Relaxed structures: PbSnCl4

A uniaxial stress strained a sheet of PbSnCl4 along a shortest lattice vector. Positive strain is tensile. The atoms and the rest of the lattice relaxed, so that the only stress is the imposed one.

A sheet of PbSnCl4, +1% uniaxial strain along a shortest lattice vector, relaxed in PBE (Quantum ESPRESSO):
6
Lattice="0 -7.4906 0 4.3814 0 0 0 0 16.2616" pbc="T T F"
Cl 2.191 -6.22 6.642
Cl 0 -2.538 6.656
Sn 2.191 -3.745 8.131
Pb 0 0 8.131
Cl 0 -4.952 9.606
Cl 2.191 -1.271 9.62

A sheet of PbSnCl4, +2% uniaxial strain along a shortest lattice vector, relaxed in PBE (Quantum ESPRESSO):
6
Lattice="0 -7.4704 0 4.4248 0 0 0 0 16.2616" pbc="T T F"
Cl 2.212 -6.212 6.653
Cl 0 -2.541 6.666
Sn 2.212 -3.735 8.131
Pb 0 0 8.131
Cl 0 -4.929 9.596
Cl 2.212 -1.258 9.609

A sheet of PbSnCl4, +4% uniaxial strain along a shortest lattice vector, relaxed in PBE (Quantum ESPRESSO):
6
Lattice="0 -7.4328 0 4.5115 0 0 0 0 16.2616" pbc="T T F"
Cl 2.256 -6.198 6.674
Cl 0 -2.545 6.685
Sn 2.256 -3.716 8.131
Pb 0 0 8.131
Cl 0 -4.887 9.576
Cl 2.256 -1.235 9.588

A sheet of PbSnCl4, +4% uniaxial strain along a shortest lattice vector, other dimensions held, relaxed in PBE (Quantum ESPRESSO):
6
Lattice="0 -7.5111 0 4.5115 0 0 0 0 16.2616" pbc="T T F"
Cl 2.256 -6.255 6.689
Cl 0 -2.562 6.7
Sn 2.256 -3.756 8.131
Pb 0 0 8.131
Cl 0 -4.949 9.561
Cl 2.256 -1.256 9.572
